Crystal record: Cs3RbAg2PAs (Pm)

Cs3RbAg2PAs was modelled from Cs4Ag2PAs (Amm2) by replacing 25% of the Cs by Rb in an ordered pattern.

VASP relaxed the cell in HSE06, with PBE PAW potentials (P, As, Rb_sv, Ag, Cs_sv), a 450 eV cutoff, Gaussian smearing of 0.02 eV, 25% exact exchange screened at 0.2 1/Å, and energies, forces and stresses corrected to twice the k-points along each axis by r2SCAN's change. A copy was also relaxed with r2SCAN (VASP).

Computing times, on virtual CPUs of a shared AMD EPYC server
Method | k-points | One run
HSE06 (VASP) | 3×3×3 | 6 min on 16 CPUs
r2SCAN (VASP) | 4×4×4 | 3.2 min on 2 CPUs
Hartree-Fock (VASP) | 2×2×2 | 3.9 min on 4 CPUs
One run is the wall time to compute the 8-atom cell from scratch, at fixed geometry with those k-points, plus any analysis of its bands, orbitals and charges, which differs between methods. Semilocal runs correct the energies, forces and stresses of HSE06 (VASP) for a coarse k-mesh, and a single run's time leaves them out.

The formation energy's elemental references include orthorhombic P. The HSE06 k-mesh is coarse, which can put its gap about 0.05 eV off.

The crystal is monoclinic (Pm). Its primitive cell in JSON:
{"lattice_angstrom": [[0.0, 0.0, 6.4462], [-6.9067, -0.0696, 0.0], [2.0362, -6.417, 0.0]], "species": ["P", "As", "Ag", "Ag", "Rb", "Cs", "Cs", "Cs"], "fractional": [[0.5, 0.8946, 0.8833], [0.0, 0.4094, 0.4278], [0.2566, 0.6591, 0.655], [0.7434, 0.6591, 0.655], [0.0, 0.1623, 0.8374], [0.0, 0.8324, 0.1792], [0.5, 0.4643, 0.1109], [0.5, 0.1269, 0.4595]]}

Method | Band gap (eV) | Formation energy (eV/atom) | Volume per atom (Å³)
HSE06 | 1.59 | −0.369 | 35.83
r2SCAN | 1.26 | −0.446 | 35.21

In HSE06 the gap is direct; the valence edge is mainly P p, As p and Ag d. Hartree-Fock typically makes a semiconductor's gap 5.9 eV too wide. Hartree-Fock in the program VASP disagrees on the band gap, giving 6.62 eV. Local-orbital LDA in the program SIESTA disagrees on the band gap, giving 0.77 eV.

At 0 K, the machine-learned potential MACE-MPA-0 finds no imaginary vibration in a supercell of 64 atoms.